Relaxed structures: YZrZn2

Films of YZrZn2 with (110) faces were cut to different thicknesses. Each has the bulk's composition, and bare surfaces. The in-plane lattice was held at the bulk's, and all atoms relaxed.

The (110) surface of YZrZn2 (Fm-3m), 4.8 Å film, relaxed in r2SCAN:
8
Lattice="4.8647 0 0 0 6.8798 0 0 0 15.4042" pbc="T T F"
Y 2.432 3.44 6.006
Zn 0 1.284 6.466
Zn 0 5.596 6.466
Zr 2.432 0 7.309
Zr 0 3.44 8.095
Zn 2.432 2.156 8.938
Zn 2.432 4.723 8.938
Y 0 0 9.398

The (110) surface of YZrZn2 (Fm-3m), 4.8 Å film, relaxed in PBEsol:
8
Lattice="4.8093 0 0 0 6.8013 0 0 0 15.4042" pbc="T T F"
Y 2.405 3.401 6.045
Zn 0 1.28 6.476
Zn 0 5.521 6.476
Zr 2.405 0 7.295
Zr 0 3.401 8.109
Zn 2.405 2.12 8.928
Zn 2.405 4.681 8.928
Y 0 0 9.359

The (110) surface of YZrZn2 (Fm-3m), 7.2 Å film, relaxed in r2SCAN:
12
Lattice="4.8647 0 0 0 6.8798 0 0 0 17.8083" pbc="T T F"
Y 2.432 3.44 6.279
Zn 0 1.628 6.514
Zn 0 5.252 6.514
Zr 2.432 0 6.707
Y 0 0 8.904
Zn 2.432 1.876 8.904
Zr 0 3.44 8.904
Zn 2.432 5.004 8.904
Zr 2.432 0 11.101
Zn 0 1.628 11.294
Zn 0 5.252 11.294
Y 2.432 3.44 11.529

The (110) surface of YZrZn2 (Fm-3m), 7.2 Å film, relaxed in PBEsol:
12
Lattice="4.8093 0 0 0 6.8013 0 0 0 17.8083" pbc="T T F"
Y 2.405 3.401 6.335
Zn 0 1.62 6.535
Zn 0 5.181 6.535
Zr 2.405 0 6.74
Y 0 0 8.904
Zn 2.405 1.853 8.904
Zr 0 3.401 8.904
Zn 2.405 4.948 8.904
Zr 2.405 0 11.069
Zn 0 1.62 11.273
Zn 0 5.181 11.273
Y 2.405 3.401 11.474

The (110) surface of YZrZn2 (Fm-3m), 9.6 Å film, relaxed in r2SCAN:
16
Lattice="4.8647 0 0 0 6.8798 0 0 0 20.2125" pbc="T T F"
Y 2.432 3.44 6.322
Zr 2.432 0 6.499
Zn 0 1.487 6.565
Zn 0 5.392 6.565
Zn 2.432 1.661 8.795
Zr 0 3.44 8.792
Zn 2.432 5.218 8.795
Y 0 0 9.107
Y 2.432 3.44 11.106
Zr 2.432 0 11.42
Zn 0 1.779 11.417
Zn 0 5.101 11.417
Zn 2.432 1.952 13.647
Zn 2.432 4.927 13.647
Zr 0 3.44 13.713
Y 0 0 13.891

The (110) surface of YZrZn2 (Fm-3m), 9.6 Å film, relaxed in PBEsol:
16
Lattice="4.8093 0 0 0 6.8013 0 0 0 20.2125" pbc="T T F"
Y 2.405 3.401 6.382
Zr 2.405 0 6.561
Zn 0 1.49 6.59
Zn 0 5.311 6.59
Zn 2.405 1.659 8.821
Zr 0 3.401 8.835
Zn 2.405 5.142 8.821
Y 0 0 9.091
Y 2.405 3.401 11.121
Zr 2.405 0 11.377
Zn 0 1.742 11.391
Zn 0 5.06 11.391
Zn 2.405 1.91 13.623
Zn 2.405 4.891 13.623
Zr 0 3.401 13.652
Y 0 0 13.831
